Relaxed structures: CaZnSbH

One point defect at a time was put into CaZnSbH: Zn-on-Ca antisite; Zn vacancy; Sb vacancy. The perfect cell has 36 atoms. Its lattice was held, and the atoms relaxed.

CaZnSbH (P3m1), relaxed in r2SCAN (our DFT code):
{"group": "P3m1", "cell": {"a": 4.331, "c": 4.828}, "sites": [["Ca", "1a", 0, 0, 0.0023], ["H", "1c", "2/3", "1/3", 0.9519], ["Sb", "1b", "1/3", "2/3", 0.4467], ["Zn", "1c", "2/3", "1/3", 0.6058]]}

CaZnSbH (P3m1), relaxed in PBEsol (our DFT code):
{"group": "P3m1", "cell": {"a": 4.303, "c": 4.714}, "sites": [["Ca", "1a", 0, 0, 0.9972], ["H", "1c", "2/3", "1/3", 0.9615], ["Sb", "1b", "1/3", "2/3", 0.4422], ["Zn", "1c", "2/3", "1/3", 0.6057]]}

CaZnSbH (P3m1), relaxed in r2SCAN+D3(BJ)+SOC (our DFT code):
{"group": "P3m1", "cell": {"a": 4.308, "c": 4.761}, "sites": [["Ca", "1a", 0, 0, 0.0008], ["H", "1c", "2/3", "1/3", 0.9552], ["Sb", "1b", "1/3", "2/3", 0.4452], ["Zn", "1c", "2/3", "1/3", 0.6054]]}

CaZnSbH (P3m1), relaxed in LDA (CP2K):
{"group": "P3m1", "cell": {"a": 4.265, "c": 4.651}, "sites": [["Ca", "1a", 0, 0, 0.0057], ["H", "1b", "1/3", "2/3", 0.0367], ["Sb", "1c", "2/3", "1/3", 0.5602], ["Zn", "1b", "1/3", "2/3", 0.3908]]}

A neutral Zn-on-Ca antisite in CaZnSbH (P3m1), 36-atom cell, relaxed in r2SCAN (our DFT code):
{"group": "R3m", "cell": {"a": 12.992, "c": 14.483}, "sites": [["Ca", "3a", 0, 0, 0.0056], ["Ca", "3a", 0, 0, 0.3339], ["Ca", "18c", 0.0002, 0.331, 0.9944], ["H", "9b", 0.0854, 0.5427, 0.3148], ["H", "9b", 0.1084, 0.2167, 0.9798], ["H", "9b", 0.111, 0.222, 0.3153], ["Sb", "9b", 0.2192, 0.4383, 0.4746], ["Sb", "9b", 0.2207, 0.4414, 0.144], ["Sb", "9b", 0.2217, 0.4435, 0.814], ["Zn", "3a", 0, 0, 0.7658], ["Zn", "9b", 0.1009, 0.2017, 0.5419], ["Zn", "9b", 0.1101, 0.2201, 0.8646], ["Zn", "9b", 0.1106, 0.2211, 0.2005]]}

A neutral Zn-on-Ca antisite in CaZnSbH (P3m1), 36-atom cell, relaxed in PBEsol (our DFT code):
{"group": "R3m", "cell": {"a": 12.909, "c": 14.143}, "sites": [["Ca", "3a", 0, 0, 0.3364], ["Ca", "3a", 0, 0, 0.665], ["Ca", "18c", 0.0011, 0.3306, 0.3255], ["H", "9b", 0.0848, 0.5424, 0.6531], ["H", "9b", 0.1087, 0.2174, 0.3155], ["H", "9b", 0.111, 0.2219, 0.6516], ["Sb", "9b", 0.218, 0.436, 0.8069], ["Sb", "9b", 0.2209, 0.4417, 0.4759], ["Sb", "9b", 0.2217, 0.4433, 0.1454], ["Zn", "3a", 0, 0, 0.0962], ["Zn", "9b", 0.0997, 0.1994, 0.8779], ["Zn", "9b", 0.1095, 0.2191, 0.1967], ["Zn", "9b", 0.1106, 0.2212, 0.5334]]}

A neutral Zn-on-Ca antisite in CaZnSbH (P3m1), 36-atom cell, relaxed in r2SCAN+D3(BJ)+SOC (our DFT code):
{"group": "R3m", "cell": {"a": 12.925, "c": 14.282}, "sites": [["Ca", "3a", 0, 0, 0.004], ["Ca", "3a", 0, 0, 0.3334], ["Ca", "18c", 0.0007, 0.3311, 0.9941], ["H", "9b", 0.0847, 0.5424, 0.3164], ["H", "9b", 0.1085, 0.2171, 0.9806], ["H", "9b", 0.1109, 0.2218, 0.3166], ["Sb", "9b", 0.2191, 0.4382, 0.4741], ["Sb", "9b", 0.2208, 0.4416, 0.1439], ["Sb", "9b", 0.2218, 0.4437, 0.8135], ["Zn", "3a", 0, 0, 0.7614], ["Zn", "9b", 0.1008, 0.2017, 0.5425], ["Zn", "9b", 0.11, 0.22, 0.864], ["Zn", "9b", 0.1106, 0.2211, 0.2004]]}

A neutral Zn-on-Ca antisite in CaZnSbH (P3m1), 36-atom cell, relaxed in LDA (CP2K):
{"group": "R3m", "cell": {"a": 12.794, "c": 13.953}, "sites": [["Ca", "3a", 0, 0, 0.3356], ["Ca", "3a", 0, 0, 0.6643], ["Ca", "18c", 0.0006, 0.3309, 0.3246], ["H", "9b", 0.0865, 0.5433, 0.6538], ["H", "9b", 0.1087, 0.2173, 0.3165], ["H", "9b", 0.111, 0.222, 0.6521], ["Sb", "9b", 0.2181, 0.4363, 0.8066], ["Sb", "9b", 0.2208, 0.4415, 0.4749], ["Sb", "9b", 0.2216, 0.4433, 0.1446], ["Zn", "3a", 0, 0, 0.0934], ["Zn", "9b", 0.0997, 0.1993, 0.8782], ["Zn", "9b", 0.1096, 0.2192, 0.1984], ["Zn", "9b", 0.1105, 0.221, 0.5345]]}

A neutral Zn vacancy in CaZnSbH (P3m1), 36-atom cell, relaxed in r2SCAN (our DFT code):
{"group": "R3m", "cell": {"a": 12.992, "c": 14.483}, "sites": [["Ca", "9b", 0.2, 0.1, 0.4404], ["Ca", "9b", 0.2216, 0.4432, 0.4438], ["Ca", "9b", 0.222, 0.111, 0.1106], ["H", "3a", 0, 0, 0.0932], ["H", "3a", 0, 0, 0.4396], ["H", "3a", 0, 0, 0.7619], ["H", "18c", 0.0026, 0.3357, 0.0954], ["Sb", "9b", 0.1058, 0.2115, 0.2615], ["Sb", "9b", 0.1094, 0.5547, 0.2633], ["Sb", "9b", 0.1109, 0.5555, 0.5917], ["Zn", "3a", 0, 0, 0.6464], ["Zn", "3a", 0, 0, 0.9784], ["Zn", "18c", 0.0045, 0.3377, 0.9802]]}

A neutral Zn vacancy in CaZnSbH (P3m1), 36-atom cell, relaxed in PBEsol (our DFT code):
{"group": "R3m", "cell": {"a": 12.909, "c": 14.143}, "sites": [["Ca", "9b", 0.2038, 0.1019, 0.1097], ["Ca", "9b", 0.2218, 0.4436, 0.1088], ["Ca", "9b", 0.2219, 0.4437, 0.441], ["H", "3a", 0, 0, 0.1096], ["H", "3a", 0, 0, 0.43], ["H", "3a", 0, 0, 0.7621], ["H", "18c", 0.0048, 0.3371, 0.7644], ["Sb", "9b", 0.101, 0.2019, 0.9291], ["Sb", "9b", 0.1077, 0.5539, 0.9299], ["Sb", "9b", 0.1104, 0.5552, 0.2568], ["Zn", "3a", 0, 0, 0.3105], ["Zn", "3a", 0, 0, 0.6439], ["Zn", "18c", 0.0009, 0.3272, 0.9786]]}

A neutral Zn vacancy in CaZnSbH (P3m1), 36-atom cell, relaxed in r2SCAN+D3(BJ)+SOC (our DFT code):
{"group": "R3m", "cell": {"a": 12.925, "c": 14.282}, "sites": [["Ca", "9b", 0.2012, 0.1006, 0.4409], ["Ca", "9b", 0.2216, 0.4433, 0.4434], ["Ca", "9b", 0.2221, 0.111, 0.11], ["H", "3a", 0, 0, 0.0941], ["H", "3a", 0, 0, 0.4395], ["H", "3a", 0, 0, 0.7629], ["H", "18c", 0.0034, 0.3363, 0.0963], ["Sb", "9b", 0.1049, 0.2098, 0.2614], ["Sb", "9b", 0.109, 0.5545, 0.2635], ["Sb", "9b", 0.1108, 0.5554, 0.5912], ["Zn", "3a", 0, 0, 0.6461], ["Zn", "3a", 0, 0, 0.9779], ["Zn", "18c", 0.0001, 0.3285, 0.3129]]}

A neutral Zn vacancy in CaZnSbH (P3m1), 36-atom cell, relaxed in LDA (CP2K):
{"group": "R3m", "cell": {"a": 12.794, "c": 13.953}, "sites": [["Ca", "9b", 0.2024, 0.1012, 0.1078], ["Ca", "9b", 0.2218, 0.4435, 0.1079], ["Ca", "9b", 0.222, 0.444, 0.4409], ["H", "3a", 0, 0, 0.1062], ["H", "3a", 0, 0, 0.4309], ["H", "3a", 0, 0, 0.7632], ["H", "18c", 0.0048, 0.3365, 0.7653], ["Sb", "9b", 0.1025, 0.205, 0.9279], ["Sb", "9b", 0.1081, 0.554, 0.9288], ["Sb", "9b", 0.1107, 0.5553, 0.2562], ["Zn", "3a", 0, 0, 0.3124], ["Zn", "3a", 0, 0, 0.6456], ["Zn", "18c", 0.0006, 0.3278, 0.9803]]}

A neutral Sb vacancy in CaZnSbH (P3m1), 36-atom cell, relaxed in r2SCAN (our DFT code):
{"group": "R3m", "cell": {"a": 12.992, "c": 14.483}, "sites": [["Ca", "9b", 0.1051, 0.5526, 0.8812], ["Ca", "9b", 0.1074, 0.5537, 0.2376], ["Ca", "9b", 0.1099, 0.2197, 0.895], ["H", "9b", 0.1544, 0.0772, 0.5231], ["H", "9b", 0.2201, 0.4402, 0.5461], ["H", "9b", 0.2215, 0.4431, 0.8688], ["Sb", "3a", 0, 0, 0.0428], ["Sb", "3a", 0, 0, 0.7199], ["Sb", "18c", 0.0166, 0.3474, 0.0448], ["Zn", "9b", 0.1464, 0.0732, 0.4064], ["Zn", "9b", 0.2193, 0.4385, 0.7523], ["Zn", "9b", 0.2203, 0.4405, 0.429]]}

A neutral Sb vacancy in CaZnSbH (P3m1), 36-atom cell, relaxed in PBEsol (our DFT code):
{"group": "R3m", "cell": {"a": 12.909, "c": 14.143}, "sites": [["Ca", "9b", 0.106, 0.553, 0.9033], ["Ca", "9b", 0.1069, 0.5535, 0.5471], ["Ca", "9b", 0.11, 0.22, 0.5602], ["H", "9b", 0.1537, 0.0768, 0.1921], ["H", "9b", 0.2208, 0.4416, 0.216], ["H", "9b", 0.2214, 0.4429, 0.5374], ["Sb", "3a", 0, 0, 0.3842], ["Sb", "3a", 0, 0, 0.7087], ["Sb", "18c", 0.0182, 0.3485, 0.7114], ["Zn", "9b", 0.1442, 0.0721, 0.0723], ["Zn", "9b", 0.2189, 0.4378, 0.4171], ["Zn", "9b", 0.2204, 0.4408, 0.0951]]}

A neutral Sb vacancy in CaZnSbH (P3m1), 36-atom cell, relaxed in r2SCAN+D3(BJ)+SOC (our DFT code):
{"group": "R3m", "cell": {"a": 12.925, "c": 14.282}, "sites": [["Ca", "9b", 0.1056, 0.5528, 0.8813], ["Ca", "9b", 0.107, 0.5535, 0.237], ["Ca", "9b", 0.1101, 0.2202, 0.8945], ["H", "9b", 0.1546, 0.0773, 0.5236], ["H", "9b", 0.2203, 0.4407, 0.5474], ["H", "9b", 0.2216, 0.4433, 0.8698], ["Sb", "3a", 0, 0, 0.0427], ["Sb", "3a", 0, 0, 0.7191], ["Sb", "18c", 0.0167, 0.3475, 0.0448], ["Zn", "9b", 0.1455, 0.0728, 0.4056], ["Zn", "9b", 0.2192, 0.4384, 0.7517], ["Zn", "9b", 0.2204, 0.4409, 0.4288]]}

A neutral Sb vacancy in CaZnSbH (P3m1), 36-atom cell, relaxed in LDA (CP2K):
{"group": "R3m", "cell": {"a": 12.794, "c": 13.953}, "sites": [["Ca", "9b", 0.1063, 0.5531, 0.9025], ["Ca", "9b", 0.1066, 0.5533, 0.5468], ["Ca", "9b", 0.1101, 0.2201, 0.5599], ["H", "9b", 0.1532, 0.0766, 0.1912], ["H", "9b", 0.2207, 0.4415, 0.2169], ["H", "9b", 0.2215, 0.4429, 0.538], ["Sb", "3a", 0, 0, 0.3836], ["Sb", "3a", 0, 0, 0.7083], ["Sb", "18c", 0.0178, 0.3484, 0.7108], ["Zn", "9b", 0.1426, 0.0713, 0.0716], ["Zn", "9b", 0.2189, 0.4378, 0.4186], ["Zn", "9b", 0.2205, 0.4411, 0.0969]]}
